Relaxed structures: NiB4

Films of NiB4 with (11-20) faces were cut to different thicknesses. Each has the bulk's composition, and bare surfaces. The in-plane lattice was held at the bulk's, and all atoms relaxed.

The (11-20) surface of NiB4 (R-3m), 5.8 Å film, relaxed in r2SCAN:
20
Lattice="5.2576 -0.0062 0 -1.5976 4.7681 0 0 0 17.3352" pbc="T T F"
B 0.903 1.286 6.584
B 2.445 1.78 6.566
B 1.215 2.982 6.566
B 2.757 3.476 6.584
Ni -0.799 2.384 6.68
Ni 0 0 7.872
B 1.954 0.623 7.941
B 3.535 1.176 7.92
B 0.125 3.586 7.92
B 1.706 4.139 7.941
B 0.924 1.202 9.415
B 2.505 1.755 9.394
B 1.155 3.007 9.394
B 2.736 3.56 9.415
Ni -0.799 2.384 9.463
Ni 0 0 10.655
B 2.014 0.598 10.77
B 3.556 1.092 10.751
B 0.104 3.67 10.751
B 1.646 4.164 10.77

The (11-20) surface of NiB4 (R-3m), 5.8 Å film, relaxed in PBEsol:
20
Lattice="5.2479 -0.0017 0 -1.5906 4.7472 0 0 0 17.3352" pbc="T T F"
B 0.899 1.276 6.594
B 2.446 1.772 6.577
B 1.211 2.973 6.577
B 2.759 3.47 6.594
Ni -0.795 2.374 6.683
Ni 0 0 7.884
B 1.954 0.625 7.945
B 3.538 1.176 7.93
B 0.119 3.57 7.93
B 1.703 4.12 7.945
B 0.915 1.196 9.405
B 2.499 1.747 9.39
B 1.159 2.999 9.39
B 2.743 3.549 9.405
Ni -0.795 2.374 9.451
Ni 0 0 10.652
B 3.554 1.096 10.741
B 0.103 3.649 10.741
B 2.006 0.6 10.758
B 1.651 4.146 10.758

The (11-20) surface of NiB4 (R-3m), 7.2 Å film, relaxed in r2SCAN:
25
Lattice="5.2576 -0.0062 0 -1.5976 4.7681 0 0 0 18.7802" pbc="T T F"
B 0.902 1.287 6.571
B 2.444 1.781 6.568
B 1.216 2.981 6.568
B 2.758 3.475 6.571
Ni -0.799 2.384 6.664
Ni 0 0 7.844
B 3.539 1.171 7.904
B 0.121 3.591 7.904
B 1.954 0.63 7.951
B 1.706 4.132 7.951
B 0.919 1.162 9.39
B 2.501 1.745 9.39
Ni -0.799 2.384 9.39
B 1.159 3.017 9.39
B 2.741 3.6 9.39
B 1.954 0.63 10.829
B 1.706 4.132 10.829
Ni 0 0 10.936
B 3.539 1.171 10.876
B 0.121 3.591 10.876
Ni -0.799 2.384 12.116
B 0.902 1.287 12.209
B 2.444 1.781 12.213
B 1.216 2.981 12.213
B 2.758 3.475 12.209

The (11-20) surface of NiB4 (R-3m), 7.2 Å film, relaxed in PBEsol:
25
Lattice="5.2479 -0.0017 0 -1.5906 4.7472 0 0 0 18.7802" pbc="T T F"
B 0.897 1.278 6.585
B 2.445 1.774 6.584
B 1.213 2.971 6.584
B 2.761 3.468 6.585
Ni -0.795 2.374 6.671
Ni 0 0 7.855
B 3.541 1.171 7.917
B 0.116 3.574 7.917
B 1.953 0.632 7.958
B 1.704 4.114 7.958
B 0.909 1.155 9.39
B 2.495 1.739 9.39
Ni -0.795 2.374 9.39
B 1.163 3.007 9.39
B 2.748 3.59 9.39
B 1.953 0.632 10.822
B 1.704 4.114 10.822
Ni 0 0 10.925
B 3.541 1.171 10.863
B 0.116 3.574 10.863
Ni -0.795 2.374 12.109
B 0.897 1.278 12.196
B 2.445 1.774 12.196
B 1.213 2.971 12.196
B 2.761 3.468 12.196

The (11-20) surface of NiB4 (R-3m), 8.7 Å film, relaxed in r2SCAN:
30
Lattice="5.2576 -0.0062 0 -1.5976 4.7681 0 0 0 20.2253" pbc="T T F"
B 0.907 1.281 6.552
B 2.445 1.779 6.553
B 1.215 2.983 6.553
B 2.753 3.481 6.552
Ni -0.799 2.384 6.656
Ni 0 0 7.826
B 1.956 0.633 7.949
B 3.539 1.171 7.889
B 0.121 3.591 7.889
B 1.704 4.129 7.949
B 0.918 1.169 9.373
B 2.5 1.734 9.391
Ni -0.799 2.384 9.388
B 1.16 3.028 9.391
B 2.742 3.593 9.373
Ni 0 0 10.838
B 1.959 0.644 10.835
B 1.701 4.118 10.835
B 3.541 1.209 10.853
B 0.119 3.553 10.853
B 0.92 1.207 12.336
B 2.503 1.745 12.276
B 1.157 3.017 12.276
B 2.74 3.555 12.336
Ni -0.799 2.384 12.4
Ni 0 0 13.569
B 2.014 0.599 13.672
B 3.552 1.097 13.674
B 0.108 3.665 13.674
B 1.646 4.163 13.672

The (11-20) surface of NiB4 (R-3m), 8.7 Å film, relaxed in PBEsol:
30
Lattice="5.2479 -0.0017 0 -1.5906 4.7472 0 0 0 20.2253" pbc="T T F"
B 0.902 1.272 6.568
B 2.446 1.772 6.572
B 1.211 2.973 6.572
B 2.755 3.474 6.568
Ni -0.795 2.374 6.666
Ni 0 0 7.842
B 3.541 1.171 7.907
B 0.116 3.575 7.907
B 1.955 0.634 7.958
B 1.702 4.111 7.958
B 0.91 1.163 9.375
B 2.495 1.727 9.395
Ni -0.795 2.374 9.388
B 1.162 3.018 9.395
B 2.748 3.583 9.375
Ni 0 0 10.837
B 1.957 0.645 10.83
B 1.7 4.101 10.83
B 3.543 1.209 10.85
B 0.114 3.536 10.85
B 0.911 1.201 12.319
B 2.498 1.738 12.267
B 1.16 3.008 12.267
B 2.746 3.545 12.319
Ni -0.795 2.374 12.384
Ni 0 0 13.559
B 2.007 0.599 13.654
B 3.551 1.1 13.657
B 0.107 3.645 13.657
B 1.651 4.146 13.654

The (11-20) surface of NiB4 (R-3m), 10.1 Å film, relaxed in r2SCAN:
35
Lattice="5.2576 -0.0062 0 -1.5976 4.7681 0 0 0 21.6703" pbc="T T F"
B 0.905 1.285 6.548
B 2.755 3.477 6.548
B 2.445 1.78 6.555
Ni -0.799 2.384 6.643
B 1.215 2.982 6.555
Ni 0 0 7.807
B 1.957 0.634 7.944
B 3.542 1.172 7.884
B 0.118 3.59 7.884
B 1.703 4.128 7.944
B 0.919 1.169 9.358
B 2.503 1.734 9.391
Ni -0.799 2.384 9.376
B 1.157 3.028 9.391
B 2.741 3.593 9.358
Ni 0 0 10.835
B 1.958 0.648 10.835
B 3.543 1.196 10.835
B 0.117 3.566 10.835
B 1.702 4.114 10.835
B 0.919 1.169 12.312
B 2.503 1.734 12.279
Ni -0.799 2.384 12.294
B 1.157 3.028 12.279
B 2.741 3.593 12.312
B 1.957 0.634 13.727
B 1.703 4.128 13.727
B 3.542 1.172 13.787
B 0.118 3.59 13.787
Ni 0 0 13.863
Ni -0.799 2.384 15.027
B 0.905 1.285 15.122
B 2.445 1.78 15.115
B 1.215 2.982 15.115
B 2.755 3.477 15.122

The (11-20) surface of NiB4 (R-3m), 10.1 Å film, relaxed in PBEsol:
35
Lattice="5.2479 -0.0017 0 -1.5906 4.7472 0 0 0 21.6703" pbc="T T F"
B 0.9 1.275 6.569
B 2.446 1.773 6.577
B 1.211 2.972 6.577
B 2.757 3.47 6.569
Ni -0.795 2.374 6.656
Ni 0 0 7.827
B 3.545 1.173 7.905
B 0.112 3.573 7.905
B 1.957 0.635 7.956
B 1.7 4.11 7.956
B 0.91 1.163 9.364
B 2.497 1.727 9.398
Ni -0.795 2.374 9.383
B 1.16 3.018 9.398
B 2.748 3.583 9.364
Ni 0 0 10.835
B 1.955 0.649 10.835
B 3.544 1.196 10.835
B 0.113 3.55 10.835
B 1.702 4.097 10.835
B 0.91 1.163 12.306
B 2.497 1.727 12.272
Ni -0.795 2.374 12.288
B 1.16 3.018 12.272
B 2.748 3.583 12.306
B 1.957 0.635 13.714
B 1.7 4.11 13.714
Ni 0 0 13.843
B 3.545 1.173 13.766
B 0.112 3.573 13.766
Ni -0.795 2.374 15.015
B 0.9 1.275 15.102
B 2.446 1.773 15.094
B 1.211 2.972 15.094
B 2.757 3.47 15.102
